Crystal record: LaY5P6 (C2/m)

This crystal was derived from LaY5As6 (C2/m) by replacing As by P.

Method
VASP relaxed the cell in r2SCAN, with PBE PAW potentials (P, Y_sv, La), a 450 eV cutoff, Gaussian smearing of 0.1 eV. That geometry also served for AM05 (VASP). A copy was also relaxed with PBEsol (Quantum ESPRESSO) and the machine-learned potential PET-MAD-S 1.6.

Computing times, on virtual CPUs of a shared Intel Xeon server
Method | k-points | One run
r2SCAN (VASP) | 6×6×5 | not given
r2SCAN (GPAW) | 6×6×5 | 13 min on 8 CPUs
PBEsol (Quantum ESPRESSO) | 6×6×5 | not given
AM05 (VASP) | 6×6×5 | not given
HSE06 (VASP) | 6×6×6 | not given
PET-MAD-S 1.6 | n/a | under 1 s on 1 CPU
One run is the wall time to compute the 12-atom cell from scratch, at fixed geometry with those k-points, plus any analysis of its bands, orbitals and charges, which differs between methods. HSE06 (VASP) takes its exact exchange from every second k-point along each axis.

The formation energy's elemental references include orthorhombic P. The density of states is a broadened average over interpolated bands, and can be 20% or more from the value at the Fermi level itself. The k-mesh alone can make changes of about 3% in the density of states, so its trend here is hardly resolved.

Structure
Monoclinic, C2/m (No. 12), with a = 7.041 Å, b = 12.196 Å, c = 7.041 Å, β = 109.5°
P 4i (0.744, 0, 0.254), 8j (0.255, 0.1704, 0.255)
Y 2d (0, 1/2, 1/2), 4g (0, 0.3330, 0), 4h (0, 0.1656, 1/2)
La 2a (0, 0, 0)

Properties
Method | Formation energy (eV/atom) | Volume per atom (Å³) | Bulk modulus (GPa) | Density of states within 0.4 eV of E_F (states/eV per atom)
r2SCAN | −1.863 | 23.75 | n/a | 0.08
PBEsol | −1.653 | 22.75 | n/a | 0.14
PET-MAD-S 1.6 | −1.862 | 23.79 | 79 | n/a
AM05 | n/a | n/a | n/a | 0.13

It has no band gap in r2SCAN, and the states at the Fermi level are mainly Y d and P p. It has none in HSE06 either.

Stability
At 0 K, PET-MAD-S 1.6 finds no imaginary vibration at the zone centre.